Relaxed structures: As2Se3

One point defect at a time was put into As2Se3: Se vacancy (site 1 of 3); Se vacancy (site 2 of 3). The perfect cell has 30 atoms. Its lattice was held, and the atoms relaxed.

A neutral Se vacancy (site 1 of 3) in As2Se3 (C2/m), 30-atom cell, relaxed in r2SCAN+D3(BJ) (VASP):
29
Lattice="-6.8113 -5.5948 0.084 6.8113 -5.5948 -0.084 -0.694 0 9.4464" pbc="T T T"
Se -1.775 -1.923 0.309
Se -1.804 -9.305 0.376
Se -1.836 -5.595 0.358
As 2.705 -3.864 1.145
As 2.617 -7.377 1.199
As -4.21 -5.515 1.274
Se 0.241 -7.471 2.676
Se -6.558 -5.682 2.879
Se 0.234 -3.715 2.874
Se 3.483 -5.651 3.022
Se -3.366 -3.734 3.157
Se -3.263 -7.41 3.384
As 1.254 -9.36 4.037
As 1.296 -5.621 4.077
As 1.251 -1.926 4.252
As -2.188 -8.953 5.003
As -2.061 -5.421 5.321
As -1.777 -1.669 5.924
Se 2.69 -7.49 6.247
Se 2.625 -3.747 6.159
Se -4.237 -5.554 6.359
Se -0.987 -7.357 6.472
Se -0.979 -3.762 6.927
As 3.845 -5.95 7.811
As -3.372 -7.546 8.209
As -3.38 -3.847 8.204
Se 1.121 -1.885 9.004
Se 1.014 -9.402 9.084
Se 1.066 -5.592 9.13

A neutral Se vacancy (site 1 of 3) in As2Se3 (C2/m), 30-atom cell, relaxed in LDA (CP2K):
29
Lattice="-6.5224 -5.5932 0.1751 6.5224 -5.5932 -0.1751 -0.7945 0 9.1474" pbc="T T T"
Se -1.621 -9.378 0.352
Se -1.643 -5.61 0.387
Se -1.644 -1.908 0.356
As 2.496 -7.429 1.175
As 2.552 -3.829 1.157
As -4.042 -5.526 1.339
Se 0.136 -7.501 2.589
Se 0.145 -3.76 2.624
Se -6.378 -5.657 2.782
Se 3.388 -5.655 2.99
Se -3.145 -3.714 3.179
Se -3.135 -7.433 3.266
As 1.145 -9.368 4.001
As 1.153 -5.637 4.02
As 1.045 -1.922 4.068
As -2.088 -9.035 4.888
As -1.984 -5.442 5.09
As -1.817 -1.588 5.617
Se 2.349 -7.517 5.934
Se 2.351 -3.76 5.915
Se -4.195 -5.597 6.154
Se -0.982 -7.396 6.424
Se -0.966 -3.678 6.652
As 3.387 -5.788 7.572
As -3.305 -3.788 7.944
As -3.284 -7.503 7.958
Se 0.808 -9.371 8.744
Se 0.882 -5.609 8.754
Se 0.879 -1.881 8.756

A neutral Se vacancy (site 2 of 3) in As2Se3 (C2/m), 30-atom cell, relaxed in r2SCAN+D3(BJ) (VASP):
29
Lattice="-6.8113 -5.5948 0.084 6.8113 -5.5948 -0.084 -0.694 0 9.4464" pbc="T T T"
Se -1.807 -9.448 0.249
Se -1.807 -5.471 0.249
Se -1.79 -1.865 0.41
As 2.6 -7.46 1.239
As 2.783 -3.62 1.391
As -4.028 -5.704 1.475
Se 0.268 -7.46 2.65
Se 0.177 -3.756 2.738
Se -6.635 -5.568 2.822
Se -3.22 -7.46 3.026
Se 3.483 -5.567 3.155
Se -3.328 -3.758 3.239
As 1.266 -9.33 4.046
As 1.266 -5.59 4.046
As 0.625 -1.865 4.275
As -1.915 -9.337 5.378
As -1.915 -5.582 5.378
As -1.654 -1.865 5.368
Se 2.66 -3.723 6.229
Se -4.151 -5.602 6.313
Se 6 -5.551 6.645
Se -0.895 -7.46 6.693
Se -0.812 -3.774 6.729
As -3.472 -7.46 8.018
As 3.403 -5.638 8.197
As -3.409 -3.687 8.281
Se 1.105 -9.264 9.089
Se 1.105 -5.655 9.089
Se 1.13 -1.865 9.093

A neutral Se vacancy (site 2 of 3) in As2Se3 (C2/m), 30-atom cell, relaxed in PBE+D3(BJ) (GPAW):
29
Lattice="-6.6013 -5.6217 0.1536 6.6013 -5.6217 -0.1536 -0.7718 0 9.2245" pbc="T T T"
Se -1.683 -9.451 0.279
Se -1.683 -5.54 0.279
Se -1.638 -1.874 0.417
As 2.517 -7.496 1.197
As 2.601 -3.686 1.317
As -4 -5.684 1.47
Se 0.167 -7.496 2.567
Se 0.122 -3.797 2.65
Se -6.48 -5.572 2.804
Se -3.218 -7.496 3.143
Se 3.423 -5.633 3.087
Se -3.178 -3.737 3.241
As 1.162 -9.357 4.023
As 1.162 -5.634 4.023
As 0.69 -1.874 4.189
As -1.913 -9.376 5.15
As -1.913 -5.615 5.15
As -1.743 -1.874 5.238
Se 2.426 -3.756 5.994
Se -4.176 -5.614 6.148
Se -0.909 -7.496 6.546
Se 5.753 -5.567 6.463
Se -0.848 -3.803 6.617
As -3.372 -7.496 7.881
As 3.29 -5.643 7.882
As -3.311 -3.727 8.036
Se 0.922 -9.34 8.845
Se 0.922 -5.651 8.845
Se 0.917 -1.874 8.874

A neutral Se vacancy (site 2 of 3) in As2Se3 (C2/m), 30-atom cell, relaxed in LDA (CP2K):
29
Lattice="-6.5224 -5.5932 0.1751 6.5224 -5.5932 -0.1751 -0.7945 0 9.1474" pbc="T T T"
Se -1.659 -9.391 0.286
Se -1.659 -5.525 0.286
Se -1.597 -1.864 0.409
As 2.491 -7.458 1.193
As 2.54 -3.706 1.279
As -3.983 -5.616 1.454
Se 0.149 -7.458 2.514
Se 0.12 -3.766 2.621
Se -6.403 -5.556 2.796
Se 3.379 -5.611 3.059
Se -3.172 -7.458 3.173
Se -3.144 -3.711 3.234
As 1.115 -9.308 3.986
As 1.115 -5.607 3.986
As 0.818 -1.864 4.15
As -1.943 -9.319 5.08
As -1.943 -5.596 5.08
As -1.713 -1.864 5.204
Se 2.329 -3.749 5.933
Se -4.193 -5.573 6.108
Se 5.646 -5.532 6.418
Se -0.955 -7.458 6.489
Se -0.876 -3.79 6.593
As -3.363 -7.458 7.828
As 3.269 -5.616 7.779
As -3.253 -3.706 7.954
Se 0.876 -9.299 8.783
Se 0.876 -5.616 8.783
Se 0.853 -1.864 8.802
